Relaxed structures: InGa3TeSe3

Biaxial strain was applied to InGa3TeSe3 in the (0001) plane. Positive strain is tensile. Indices refer to the conventional cell of the ordered crystal (P3m1). The atoms and the rest of the lattice relaxed, so that the only stress is the imposed one.

InGa3TeSe3 (P3m1), +1% biaxial strain in the (0001) plane, relaxed in PBE+D3(BJ) (GPAW):
{"group": "P3m1", "cell": {"a": 3.945, "c": 16.195}, "sites": [["Ga", "1a", 0, 0, 0.0942], ["Ga", "1c", "2/3", "1/3", 0.4178], ["Ga", "1c", "2/3", "1/3", 0.5696], ["In", "1a", 0, 0, 0.9331], ["Se", "1b", "1/3", "2/3", 0.3499], ["Se", "1b", "1/3", "2/3", 0.6379], ["Se", "1c", "2/3", "1/3", 0.1628], ["Te", "1c", "2/3", "1/3", 0.8346]]}

InGa3TeSe3 (P3m1), +2% biaxial strain in the (0001) plane, relaxed in PBE+D3(BJ) (GPAW):
{"group": "P3m1", "cell": {"a": 3.984, "c": 16.039}, "sites": [["Ga", "1a", 0, 0, 0.0949], ["Ga", "1c", "2/3", "1/3", 0.4169], ["Ga", "1c", "2/3", "1/3", 0.5704], ["In", "1a", 0, 0, 0.9323], ["Se", "1b", "1/3", "2/3", 0.3497], ["Se", "1b", "1/3", "2/3", 0.638], ["Se", "1c", "2/3", "1/3", 0.1631], ["Te", "1c", "2/3", "1/3", 0.8347]]}

InGa3TeSe3 (P3m1), +3% biaxial strain in the (0001) plane, relaxed in PBE+D3(BJ) (GPAW):
{"group": "P3m1", "cell": {"a": 4.023, "c": 15.913}, "sites": [["Ga", "1a", 0, 0, 0.0958], ["Ga", "1c", "2/3", "1/3", 0.4161], ["Ga", "1c", "2/3", "1/3", 0.571], ["In", "1a", 0, 0, 0.9316], ["Se", "1b", "1/3", "2/3", 0.3497], ["Se", "1b", "1/3", "2/3", 0.6379], ["Se", "1c", "2/3", "1/3", 0.1633], ["Te", "1c", "2/3", "1/3", 0.8347]]}

InGa3TeSe3 (P3m1), +3% biaxial strain in the (0001) plane, other dimensions held, relaxed in PBE+D3(BJ) (GPAW):
{"group": "P3m1", "cell": {"a": 4.023, "c": 16.277}, "sites": [["Ga", "1a", 0, 0, 0.0938], ["Ga", "1c", "2/3", "1/3", 0.4179], ["Ga", "1c", "2/3", "1/3", 0.5698], ["In", "1a", 0, 0, 0.9327], ["Se", "1b", "1/3", "2/3", 0.3524], ["Se", "1b", "1/3", "2/3", 0.6356], ["Se", "1c", "2/3", "1/3", 0.1603], ["Te", "1c", "2/3", "1/3", 0.8375]]}
